Orthorhombic HgAsP from first principles

HgAsP was derived from HgP2 (P63/mmc) by making a 1 + 1 superlattice of P and As (11-20) planes.

Method
Structure relaxed by PBEsol in the program GPAW. Relaxed separately: the machine-learned potential PET-MAD-S 1.6.

Computing times, on virtual CPUs of a shared AMD EPYC server
Method | k-points | One run
PBEsol (GPAW) | 8×5×2 | 3.1 min on 4 CPUs
r2SCAN (GPAW) | 8×5×2 | 5.2 min on 8 CPUs
mBEEF (VASP) | 8×5×2 | not given
HSE03 (VASP) | 5×3×1 | not given
HSE06 (VASP) | 12×8×4 | not given
PET-MAD-S 1.6 | n/a | under 1 s on 1 CPU
One run is the wall time to compute the 12-atom cell from scratch, at fixed geometry with those k-points, plus any analysis of its bands, orbitals and charges, which differs between methods. HSE06 (VASP) takes its exact exchange from every second k-point along each axis.

The formation energy's elemental references include orthorhombic P.

Structure
The crystal is orthorhombic (Pmma). Its primitive cell in JSON:
{"lattice_angstrom": [[0.0, 0.0, 3.4489], [5.9413, 0.0, 0.0], [0.0, 12.95, 0.0]], "species": ["As", "As", "As", "As", "P", "P", "P", "P", "Hg", "Hg", "Hg", "Hg"], "fractional": [[0.0, 0.3272, 0.9432], [0.0, 0.6728, 0.0568], [0.0, 0.6728, 0.4432], [0.0, 0.3272, 0.5568], [0.5, 0.8399, 0.9552], [0.5, 0.1601, 0.0448], [0.5, 0.1601, 0.4552], [0.5, 0.8399, 0.5448], [0.0, 0.984, 0.75], [0.5, 0.5165, 0.75], [0.0, 0.016, 0.25], [0.5, 0.4835, 0.25]]}

Properties
Formation energy (eV/atom): PBEsol gives 0.064, PET-MAD-S 1.6 gives 0.041
Volume per atom (Å³): PBEsol gives 22.11, PET-MAD-S 1.6 gives 24.71

It has no band gap in PBEsol. It has none in HSE06 either.

Stability
At 0 K, PET-MAD-S 1.6 finds a vibration that is very soft or unstable. In PBEsol it is unstable against its elements.